Relaxed structures: Fe2Co3Ni

Biaxial strain was applied to Fe2Co3Ni in the (11-20) plane. Positive strain is tensile. The atoms and the rest of the lattice relaxed, so that the only stress is the imposed one.

Fe2Co3Ni (P3m1), +1.5% biaxial strain in the (11-20) plane, spin-polarized, relaxed in PBE (GPAW):
{"group": "Cm", "cell": {"a": 4.415, "b": 2.48, "c": 12.584, "beta": 90.0}, "sites": [["Co", "2a", 0.1671, 0.5, 0.3352], ["Co", "2a", 0.3361, 0, 0.1726], ["Co", "2a", 0.4994, 0.5, 0.4974], ["Fe", "2a", 0.0026, 0, 0.0033], ["Fe", "2a", 0.1635, 0.5, 0.8286], ["Ni", "2a", 0.3313, 0, 0.663]]}

Fe2Co3Ni (P3m1), +3% biaxial strain in the (11-20) plane, spin-polarized, relaxed in PBE (GPAW):
{"group": "Cm", "cell": {"a": 4.48, "b": 2.457, "c": 12.77, "beta": 90.0}, "sites": [["Co", "2a", 0.1676, 0.5, 0.3353], ["Co", "2a", 0.3386, 0, 0.173], ["Co", "2a", 0.4996, 0.5, 0.4972], ["Fe", "2a", 0.003, 0, 0.0033], ["Fe", "2a", 0.1615, 0.5, 0.8285], ["Ni", "2a", 0.3298, 0, 0.6627]]}

Fe2Co3Ni (P3m1), +3% biaxial strain in the (11-20) plane, other dimensions held, spin-polarized, relaxed in PBE (GPAW):
{"group": "Cm", "cell": {"a": 4.48, "b": 2.511, "c": 12.77, "beta": 90.0}, "sites": [["Co", "2a", 0.1664, 0.5, 0.3353], ["Co", "2a", 0.3354, 0, 0.1732], ["Co", "2a", 0.4997, 0.5, 0.4971], ["Fe", "2a", 0.0001, 0, 0.0034], ["Fe", "2a", 0.1656, 0.5, 0.8282], ["Ni", "2a", 0.3327, 0, 0.6628]]}
